Relaxed structures: Ba2SrTi3O9

In Ba2SrTi3O9 at 20 GPa, every Ti atom was replaced by Zr or Hf. Each began in the structure of Ba2SrTi3O9, and the atoms and the lattice relaxed at 20 GPa within its symmetry.

Ba2SrTi3O9 (Cmmm), at 20 GPa, relaxed in PBEsol (VASP):
{"group": "Cmmm", "cell": {"a": 5.432, "b": 16.272, "c": 3.837}, "sites": [["Ba", "4j", 0, 0.1666, 0.5], ["O", "2d", 0, 0, 0.5], ["O", "4e", 0.25, 0.25, 0], ["O", "4j", 0, 0.337, 0.5], ["O", "8p", 0.2455, 0.4188, 0], ["Sr", "2c", 0, 0.5, 0.5], ["Ti", "2a", 0, 0, 0], ["Ti", "4i", 0, 0.335, 0]]}

Ba2SrZr3O9 (Cmmm), at 20 GPa, relaxed in PBEsol (VASP):
{"group": "Cmmm", "cell": {"a": 5.714, "b": 17.111, "c": 4.035}, "sites": [["Ba", "4j", 0, 0.1658, 0.5], ["O", "2d", 0, 0, 0.5], ["O", "4e", 0.25, 0.25, 0], ["O", "4j", 0, 0.3382, 0.5], ["O", "8p", 0.2465, 0.4183, 0], ["Sr", "2c", 0, 0.5, 0.5], ["Zr", "2a", 0, 0, 0], ["Zr", "4i", 0, 0.3343, 0]]}

Ba2SrHf3O9 (Cmmm), at 20 GPa, relaxed in PBEsol (VASP):
{"group": "Cmmm", "cell": {"a": 5.673, "b": 16.993, "c": 4.007}, "sites": [["Ba", "4j", 0, 0.166, 0.5], ["Hf", "2a", 0, 0, 0], ["Hf", "4i", 0, 0.3343, 0], ["O", "2d", 0, 0, 0.5], ["O", "4e", 0.25, 0.25, 0], ["O", "4j", 0, 0.3373, 0.5], ["O", "8p", 0.2463, 0.4183, 0], ["Sr", "2c", 0, 0.5, 0.5]]}
